Relaxed structures: CuAlS2

In CuAlS2, one Al atom in 8 was replaced by Sb, Pt or Au. All runs used one cell of 32 atoms, in which the atoms and the lattice relaxed.

Sb substituting for Al in CuAlS2 (I-42d), 1 in 8, relaxed in r2SCAN:
{"group": "I-4", "cell": {"a": 7.541, "c": 21.325}, "sites": [["Al", "2a", 0, 0, 0], ["Al", "2b", 0, 0, 0.5], ["Al", "2c", 0, 0.5, 0.25], ["Al", "8g", 0.2405, 0.2558, 0.3785], ["Cu", "4e", 0, 0, 0.2494], ["Cu", "4f", 0, 0.5, 0.5066], ["Cu", "8g", 0.2426, 0.2542, 0.1225], ["S", "8g", 0.001, 0.2546, 0.4426], ["S", "8g", 0.0031, 0.777, 0.6766], ["S", "8g", 0.0054, 0.7454, 0.1876], ["S", "8g", 0.0055, 0.241, 0.936], ["Sb", "2d", 0, 0.5, 0.75]]}

Sb substituting for Al in CuAlS2 (I-42d), 1 in 8, relaxed in PBEsol:
{"group": "I-4", "cell": {"a": 7.48, "c": 21.261}, "sites": [["Al", "2a", 0, 0, 0], ["Al", "2b", 0, 0, 0.5], ["Al", "2c", 0, 0.5, 0.25], ["Al", "8g", 0.2409, 0.2555, 0.3783], ["Cu", "4e", 0, 0, 0.2491], ["Cu", "4f", 0, 0.5, 0.5067], ["Cu", "8g", 0.2413, 0.255, 0.1225], ["S", "8g", 0.0002, 0.7793, 0.6769], ["S", "8g", 0.0012, 0.7427, 0.4426], ["S", "8g", 0.0022, 0.2436, 0.9358], ["S", "8g", 0.003, 0.7482, 0.1876], ["Sb", "2d", 0, 0.5, 0.75]]}

Sb substituting for Al in CuAlS2 (I-42d), 1 in 8, relaxed in r2SCAN+D3(BJ)-ATM:
{"group": "I-4", "cell": {"a": 7.509, "c": 21.255}, "sites": [["Al", "2a", 0, 0, 0], ["Al", "2b", 0, 0, 0.5], ["Al", "2c", 0, 0.5, 0.25], ["Al", "8g", 0.2404, 0.2559, 0.3785], ["Cu", "4e", 0, 0, 0.2493], ["Cu", "4f", 0, 0.5, 0.5069], ["Cu", "8g", 0.2421, 0.2544, 0.1225], ["S", "8g", 0.0008, 0.2551, 0.4427], ["S", "8g", 0.0028, 0.7774, 0.6766], ["S", "8g", 0.0051, 0.2411, 0.936], ["S", "8g", 0.0052, 0.7458, 0.1876], ["Sb", "2d", 0, 0.5, 0.75]]}

Pt substituting for Al in CuAlS2 (I-42d), 1 in 8, spin-polarized, relaxed in r2SCAN:
{"group": "I-4", "cell": {"a": 7.485, "c": 21.044}, "sites": [["Al", "2a", 0, 0, 0], ["Al", "2b", 0, 0, 0.5], ["Al", "2c", 0, 0.5, 0.25], ["Al", "8g", 0.2479, 0.7518, 0.6255], ["Cu", "4e", 0, 0, 0.2548], ["Cu", "4f", 0, 0.5, 0.5027], ["Cu", "8g", 0.2446, 0.75, 0.3761], ["Pt", "2d", 0, 0.5, 0.75], ["S", "8g", 0.002, 0.2456, 0.6848], ["S", "8g", 0.0033, 0.2448, 0.9366], ["S", "8g", 0.0041, 0.7477, 0.188], ["S", "8g", 0.0049, 0.2501, 0.4393]]}

Pt substituting for Al in CuAlS2 (I-42d), 1 in 8, spin-polarized, relaxed in PBEsol:
{"group": "I-4", "cell": {"a": 7.424, "c": 20.993}, "sites": [["Al", "2a", 0, 0, 0], ["Al", "2b", 0, 0, 0.5], ["Al", "2c", 0, 0.5, 0.25], ["Al", "8g", 0.2465, 0.7511, 0.6259], ["Cu", "4e", 0, 0, 0.2545], ["Cu", "4f", 0, 0.5, 0.5027], ["Cu", "8g", 0.2439, 0.7471, 0.3762], ["Pt", "2d", 0, 0.5, 0.75], ["S", "8g", 0.0001, 0.2474, 0.9364], ["S", "8g", 0.002, 0.7509, 0.1882], ["S", "8g", 0.0034, 0.2527, 0.4392], ["S", "8g", 0.0062, 0.2456, 0.6852]]}

Pt substituting for Al in CuAlS2 (I-42d), 1 in 8, spin-polarized, relaxed in r2SCAN+D3(BJ)-ATM:
{"group": "I-4", "cell": {"a": 7.456, "c": 20.978}, "sites": [["Al", "2a", 0, 0, 0], ["Al", "2b", 0, 0, 0.5], ["Al", "2c", 0, 0.5, 0.25], ["Al", "8g", 0.2479, 0.7518, 0.6255], ["Cu", "4e", 0, 0, 0.2546], ["Cu", "4f", 0, 0.5, 0.5029], ["Cu", "8g", 0.2443, 0.7494, 0.3762], ["Pt", "2d", 0, 0.5, 0.75], ["S", "8g", 0.0025, 0.2453, 0.6848], ["S", "8g", 0.0029, 0.245, 0.9365], ["S", "8g", 0.0038, 0.7481, 0.188], ["S", "8g", 0.0049, 0.2505, 0.4394]]}

Au substituting for Al in CuAlS2 (I-42d), 1 in 8, spin-polarized, relaxed in r2SCAN:
{"group": "I-4", "cell": {"a": 7.487, "c": 21.207}, "sites": [["Al", "2a", 0, 0, 0], ["Al", "2b", 0, 0, 0.5], ["Al", "2c", 0, 0.5, 0.25], ["Al", "8g", 0.2461, 0.2481, 0.3751], ["Au", "2d", 0, 0.5, 0.75], ["Cu", "4e", 0, 0, 0.2544], ["Cu", "4f", 0, 0.5, 0.5043], ["Cu", "8g", 0.2435, 0.7468, 0.3773], ["S", "8g", 0.0029, 0.2385, 0.6819], ["S", "8g", 0.0035, 0.2435, 0.9362], ["S", "8g", 0.0047, 0.7474, 0.1879], ["S", "8g", 0.0053, 0.2524, 0.4407]]}

Au substituting for Al in CuAlS2 (I-42d), 1 in 8, spin-polarized, relaxed in PBEsol:
{"group": "I-4", "cell": {"a": 7.426, "c": 21.14}, "sites": [["Al", "2a", 0, 0, 0], ["Al", "2b", 0, 0, 0.5], ["Al", "2c", 0, 0.5, 0.25], ["Al", "8g", 0.2467, 0.2472, 0.3748], ["Au", "2d", 0, 0.5, 0.75], ["Cu", "4e", 0, 0, 0.2536], ["Cu", "4f", 0, 0.5, 0.5043], ["Cu", "8g", 0.2426, 0.7448, 0.3773], ["S", "8g", 0.0003, 0.2461, 0.936], ["S", "8g", 0.0023, 0.7503, 0.188], ["S", "8g", 0.0037, 0.2549, 0.4406], ["S", "8g", 0.0065, 0.2381, 0.6826]]}

Au substituting for Al in CuAlS2 (I-42d), 1 in 8, spin-polarized, relaxed in r2SCAN+D3(BJ)-ATM:
{"group": "I-4", "cell": {"a": 7.456, "c": 21.139}, "sites": [["Al", "2a", 0, 0, 0], ["Al", "2b", 0, 0, 0.5], ["Al", "2c", 0, 0.5, 0.25], ["Al", "8g", 0.2461, 0.248, 0.3751], ["Au", "2d", 0, 0.5, 0.75], ["Cu", "4e", 0, 0, 0.2541], ["Cu", "4f", 0, 0.5, 0.5044], ["Cu", "8g", 0.2433, 0.7461, 0.3774], ["S", "8g", 0.0031, 0.2437, 0.9362], ["S", "8g", 0.0035, 0.2383, 0.6819], ["S", "8g", 0.0045, 0.7478, 0.1879], ["S", "8g", 0.0053, 0.2527, 0.4408]]}
